Computed properties of Sr2PbO4 (P21/c)

Sr2PbO4 was built from Sr2GeO4 (P21/c) by replacing Ge by Pb.

Method
Structure relaxed by HSE06 in the program VASP. Relaxed separately: r2SCAN (VASP) and the machine-learned potential MACE-MPA-0.

Computing times, on virtual CPUs of a shared AMD EPYC server
Method | k-points | One run
HSE06 (VASP) | 2×2×1 | 9.4 min on 16 CPUs
r2SCAN (VASP) | 4×3×2 | 3.7 min on 12 CPUs
mBJ (VASP) | 4×3×2 | 8.9 min on 4 CPUs
M08-SO (VASP) | 2×2×1 | 6.8 min on 16 CPUs
MACE-MPA-0 | n/a | under 1 s on 1 CPU
One run is the wall time to compute the 28-atom cell from scratch, at fixed geometry with those k-points, plus any analysis of its bands, orbitals and charges, which differs between methods. Semilocal runs correct the energies, forces and stresses of HSE06 (VASP) for a coarse k-mesh, and a single run's time leaves them out.

A machine-learned potential finds that this structure, once disturbed, distorts and gains at least 16 meV per atom. Relaxed with PBEsol (Quantum ESPRESSO) in place of PBEsol (VASP), this cell has proportions that differ by 5%, so its geometry is uncertain. Spin-orbit coupling is left out of the properties listed below, though the crystal holds Pb. The HSE06 k-mesh is coarse, which can put its gap about 0.1 eV off.

Structure
data_Sr2PbO4
_symmetry_space_group_name_H-M 'P21/c'
_symmetry_Int_Tables_number 14
_cell_length_a 6.222
_cell_length_b 7.572
_cell_length_c 11.177
_cell_angle_alpha 90
_cell_angle_beta 114.18
_cell_angle_gamma 90
loop_
_atom_site_label
_atom_site_fract_x
_atom_site_fract_y
_atom_site_fract_z
O1 0.1307 0.8447 0.1327
O2 0.688 0.1371 0.0821
O3 0.2535 0.4624 0.0344
O4 0.2824 0.2339 0.2804
Pb1 0.3764 0.7113 0.083
Sr1 0.0097 0.508 0.2096
Sr2 0.2674 0.1456 0.0589

Stability
At 0 K, MACE-MPA-0 finds it unstable, with imaginary vibration at the zone centre (down to 82i cm⁻¹).

Properties
Property | Method and value
Band gap (eV) | HSE06 gives 3.11, r2SCAN gives 1.92
Formation energy (eV/atom) | HSE06 gives −1.998, r2SCAN gives −2.191, MACE-MPA-0 gives −2.128
Volume per atom (Å³) | HSE06 gives 17.15, r2SCAN gives 17.16, MACE-MPA-0 gives 17.99
Bulk modulus (GPa) | MACE-MPA-0 gives 62

In HSE06 the gap is direct; the valence edge is mainly O p. M08-SO typically makes a semiconductor's gap 1.7 eV too wide. The hybrid M08-SO in the program VASP disagrees on the band gap, giving 5.72 eV.

Experiment
A sample of this composition has been made, with a cell that fits Pbam (quoted by Zhao et al., 2015).